Relaxed structures: Li5CrCl8

One point defect at a time was put into Li5CrCl8: Li vacancy (site 2 of 2); Cr-on-Li antisite (site 2 of 2); Cl vacancy (next to 5 Li). The perfect cell has 28 atoms. Its lattice was held, and the atoms relaxed.

Li5CrCl8 (Cmmm), spin-polarized, relaxed in r2SCAN (VASP):
{"group": "Cmmm", "cell": {"a": 7.209, "b": 10.111, "c": 7.19}, "sites": [["Cl", "4i", 0, 0.2487, 0], ["Cl", "4j", 0, 0.2334, 0.5], ["Cl", "8o", 0.2309, 0, 0.2681], ["Cr", "2d", 0, 0, 0.5], ["Li", "2a", 0, 0, 0], ["Li", "8m", 0.25, 0.25, 0.2342]]}

Li5CrCl8 (Cmmm), spin-polarized, relaxed in PBEsol (GPAW):
{"group": "Cmmm", "cell": {"a": 7.182, "b": 10.062, "c": 7.164}, "sites": [["Cl", "4i", 0, 0.2493, 0], ["Cl", "4j", 0, 0.2325, 0.5], ["Cl", "8o", 0.2301, 0, 0.27], ["Cr", "2d", 0, 0, 0.5], ["Li", "2a", 0, 0, 0], ["Li", "8m", 0.25, 0.25, 0.2348]]}

Li5CrCl8 (Cmmm), spin-polarized, relaxed in LDA (SIESTA):
{"group": "Cmmm", "cell": {"a": 6.998, "b": 9.84, "c": 7.024}, "sites": [["Cl", "4i", 0, 0.2518, 0], ["Cl", "4j", 0, 0.2361, 0.5], ["Cl", "8o", 0.2353, 0, 0.2685], ["Cr", "2d", 0, 0, 0.5], ["Li", "2a", 0, 0, 0], ["Li", "8m", 0.25, 0.25, 0.2363]]}

A neutral Li vacancy (site 2 of 2) in Li5CrCl8 (Cmmm), 28-atom cell, spin-polarized, relaxed in r2SCAN (VASP):
27
Lattice="-7.2093 0 0 3.6046 -5.0557 7.1896 3.6046 5.0557 7.1896" pbc="T T T"
Cl -1.66 -0.006 1.934
Cl -5.565 -0.021 1.955
Cl -0.003 -2.333 3.599
Cr 0.024 0.022 3.565
Cl -0.037 2.323 3.611
Cl -1.643 -0.019 5.241
Cl 1.674 0.024 5.232
Li -1.802 2.528 5.53
Li 1.802 2.528 5.454
Li 1.802 -2.528 5.551
Li -1.802 -2.528 5.687
Li -3.602 -5.015 7.192
Cl 3.559 -2.569 7.168
Cl 0.046 -2.487 7.168
Li -0.003 -0.041 7.192
Cl -3.606 2.54 7.184
Cl 0.001 2.515 7.184
Li 1.802 -2.528 8.819
Li -1.802 2.528 8.849
Li 1.802 2.528 8.851
Cl -1.645 0.021 9.144
Cl 1.66 0.006 9.123
Cl 0.037 -2.323 10.801
Cr -0.024 -0.022 10.755
Cl 0.003 2.333 10.789
Cl 1.643 0.019 12.43
Cl 5.535 -0.024 12.422

A neutral Li vacancy (site 2 of 2) in Li5CrCl8 (Cmmm), 28-atom cell, spin-polarized, relaxed in PBEsol (GPAW):
27
Lattice="-7.1815 0 0 3.5908 -5.0311 7.1645 3.5908 5.0311 7.1645" pbc="T T T"
Cl -1.649 -0.005 1.948
Cl -5.548 -0.021 1.97
Cl -0.009 -2.317 3.584
Cr 0.02 0.018 3.559
Cl -0.031 2.305 3.594
Cl -1.642 -0.017 5.198
Cl 1.65 0.017 5.2
Li 1.795 2.516 5.443
Li 1.795 -2.516 5.531
Li -1.795 2.516 5.464
Li -1.795 -2.516 5.649
Cl 0.046 -2.491 7.131
Cl 3.545 -2.54 7.131
Li -3.566 -4.961 7.181
Li -0.025 -0.07 7.181
Cl -3.59 2.549 7.159
Cl -0.001 2.482 7.159
Li 1.795 -2.516 8.781
Li 1.795 2.516 8.838
Li -1.795 2.516 8.855
Cl -1.633 0.021 9.134
Cl 1.649 0.005 9.112
Cr -0.02 -0.018 10.723
Cl 0.009 2.317 10.748
Cl 0.031 -2.305 10.759
Cl 1.642 0.017 12.362
Cl 5.532 -0.017 12.364

A neutral Li vacancy (site 2 of 2) in Li5CrCl8 (Cmmm), 28-atom cell, spin-polarized, relaxed in LDA (SIESTA):
27
Lattice="-6.9977 0 0 3.4988 -4.9201 7.0243 3.4988 4.9201 7.0243" pbc="T T T"
Cl -5.352 0.006 1.923
Cl -1.631 -0.001 1.894
Cl -0.001 -2.297 3.518
Cr 0.036 0.028 3.482
Cl -0.008 2.299 3.51
Cl -1.632 -0.008 5.096
Cl 1.644 0.012 5.12
Li -1.749 2.46 5.328
Li 1.749 2.46 5.344
Li 1.749 -2.46 5.448
Li -1.749 -2.46 5.477
Li -3.467 -4.855 7.032
Cl 0.013 -2.47 7.016
Cl 3.485 -2.45 7.016
Li -0.032 -0.065 7.032
Cl -0.006 2.444 7.023
Cl -3.493 2.476 7.023
Li 1.749 -2.46 8.629
Li -1.749 2.46 8.702
Li 1.749 2.46 8.683
Cl -1.645 -0.006 8.948
Cl 1.631 0.001 8.918
Cl 0.008 -2.299 10.534
Cr -0.036 -0.028 10.507
Cl 0.001 2.297 10.542
Cl 1.632 0.008 12.12
Cl 5.353 -0.012 12.144

A neutral Cr-on-Li antisite (site 2 of 2) in Li5CrCl8 (Cmmm), 28-atom cell, spin-polarized, relaxed in r2SCAN (VASP):
28
Lattice="-7.2093 0 0 3.6046 -5.0557 7.1896 3.6046 5.0557 7.1896" pbc="T T T"
Cl -5.471 0.146 1.835
Cl -1.653 0.02 1.917
Cl 0.03 -2.417 3.558
Cr -0.027 0.007 3.626
Cl -0.001 2.457 3.614
Cl 1.665 0.001 5.276
Li -1.802 -2.528 5.402
Li 1.802 -2.528 5.375
Cl -1.718 -0.009 5.355
Li -1.802 2.528 5.569
Li 1.802 2.528 5.559
Li 0.008 0.004 7.139
Cl 0.017 -2.531 7.178
Cl 3.588 -2.525 7.178
Cl -0.005 2.489 7.225
Cl 3.609 2.567 7.225
Cr -1.802 -2.528 8.932
Li 1.802 -2.528 8.907
Li -1.802 2.528 8.871
Li 1.802 2.528 8.921
Cl -1.738 -0.146 9.024
Cl 1.653 -0.02 9.106
Cl -0.03 2.417 10.748
Cl 0.001 -2.457 10.804
Cr 0.027 -0.007 10.816
Cl 1.718 0.009 12.544
Cl 5.545 -0.001 12.466
Li -0.008 -0.004 14.328

A neutral Cr-on-Li antisite (site 2 of 2) in Li5CrCl8 (Cmmm), 28-atom cell, spin-polarized, relaxed in PBEsol (GPAW):
28
Lattice="-7.1815 0 0 3.5908 -5.0311 7.1645 3.5908 5.0311 7.1645" pbc="T T T"
Cl -1.663 -0.001 1.938
Cl -5.509 0.117 1.893
Cl 0.021 -2.432 3.549
Cl 0.037 2.404 3.544
Cr -0.052 -0.041 3.632
Li 1.795 -2.516 5.334
Cl -1.708 -0.003 5.32
Cl 1.632 -0.022 5.258
Li -1.795 -2.516 5.372
Li -1.795 2.516 5.522
Li 1.795 2.516 5.485
Cl 0 -2.54 7.174
Cl 3.59 -2.491 7.174
Li 0.015 0.024 7.154
Cl 0 2.496 7.176
Cl 3.591 2.535 7.176
Li 3.575 5.007 7.154
Cr -1.795 -2.516 8.833
Li -1.795 2.516 8.845
Li 1.795 -2.516 8.92
Li 1.795 2.516 8.866
Cl -1.672 -0.117 9.057
Cl 1.663 0.001 9.103
Cl -0.037 -2.404 10.708
Cl -0.021 2.432 10.714
Cr 0.052 0.041 10.797
Cl 5.549 0.022 12.423
Cl 1.708 0.003 12.485

A neutral Cr-on-Li antisite (site 2 of 2) in Li5CrCl8 (Cmmm), 28-atom cell, spin-polarized, relaxed in LDA (SIESTA):
28
Lattice="-6.9977 0 0 3.4988 -4.9201 7.0243 3.4988 4.9201 7.0243" pbc="T T T"
Cl -1.653 0.005 1.882
Cl -5.339 0.074 1.859
Cl 0.014 -2.42 3.479
Cl 0.016 2.411 3.492
Cr -0.043 -0.031 3.551
Li 1.749 -2.46 5.217
Cl -1.684 -0.004 5.212
Cl 1.633 -0.013 5.16
Li -1.749 -2.46 5.261
Li -1.749 2.46 5.405
Li 1.749 2.46 5.371
Cl 0.006 -2.497 7.029
Cl 3.493 -2.423 7.029
Li 0.022 0.025 7.014
Cl 3.499 2.448 7.035
Cl 0 2.472 7.035
Li 3.477 4.895 7.014
Cr -1.749 -2.46 8.692
Li 1.749 -2.46 8.747
Li -1.749 2.46 8.687
Li 1.749 2.46 8.704
Cl -1.659 -0.074 8.883
Cl 1.653 -0.005 8.906
Cl -0.016 -2.411 10.517
Cl -0.014 2.42 10.503
Cr 0.043 0.031 10.575
Cl 1.684 0.004 12.236
Cl 5.365 0.013 12.185

A neutral Cl vacancy (next to 5 Li) in Li5CrCl8 (Cmmm), 28-atom cell, spin-polarized, relaxed in r2SCAN (VASP):
{"group": "Imm2", "cell": {"a": 7.209, "b": 14.379, "c": 10.111}, "sites": [["Cl", "2a", 0, 0, 0.2587], ["Cl", "2b", 0, 0.5, 0.2461], ["Cl", "2b", 0, 0.5, 0.7519], ["Cl", "4d", 0, 0.2414, 0.243], ["Cl", "4d", 0, 0.2464, 0.7505], ["Cl", "8e", 0.2283, 0.1258, 0.9907], ["Cl", "8e", 0.231, 0.3659, 0.0023], ["Cr", "4d", 0, 0.2465, 0.9951], ["Li", "2a", 0, 0, 0.0289], ["Li", "2b", 0, 0.5, 0.9987], ["Li", "8e", 0.2203, 0.364, 0.2509], ["Li", "8e", 0.2455, 0.3824, 0.7531]]}

A neutral Cl vacancy (next to 5 Li) in Li5CrCl8 (Cmmm), 28-atom cell, spin-polarized, relaxed in PBEsol (GPAW):
{"group": "Imm2", "cell": {"a": 7.182, "b": 14.329, "c": 10.062}, "sites": [["Cl", "2a", 0, 0, 0.2472], ["Cl", "2a", 0, 0, 0.7515], ["Cl", "2b", 0, 0.5, 0.2609], ["Cl", "4d", 0, 0.2539, 0.7517], ["Cl", "4d", 0, 0.2599, 0.2425], ["Cl", "8e", 0.2276, 0.3733, 0.9915], ["Cl", "8e", 0.2297, 0.1357, 0.0024], ["Cr", "4d", 0, 0.2538, 0.9956], ["Li", "2a", 0, 0, 0.9994], ["Li", "2b", 0, 0.5, 0.0284], ["Li", "8e", 0.2208, 0.1366, 0.2502], ["Li", "8e", 0.2453, 0.1181, 0.7515]]}

A neutral Cl vacancy (next to 5 Li) in Li5CrCl8 (Cmmm), 28-atom cell, spin-polarized, relaxed in LDA (SIESTA):
{"group": "Imm2", "cell": {"a": 6.998, "b": 14.049, "c": 9.84}, "sites": [["Cl", "2a", 0, 0, 0.2644], ["Cl", "2b", 0, 0.5, 0.2492], ["Cl", "2b", 0, 0.5, 0.748], ["Cl", "4d", 0, 0.2409, 0.2464], ["Cl", "4d", 0, 0.2465, 0.7491], ["Cl", "8e", 0.2326, 0.1266, 0.9932], ["Cl", "8e", 0.2348, 0.3656, 0.0018], ["Cr", "4d", 0, 0.2469, 0.9968], ["Li", "2a", 0, 0, 0.0284], ["Li", "2b", 0, 0.5, 0.9977], ["Li", "8e", 0.225, 0.3653, 0.2494], ["Li", "8e", 0.2454, 0.3812, 0.75]]}
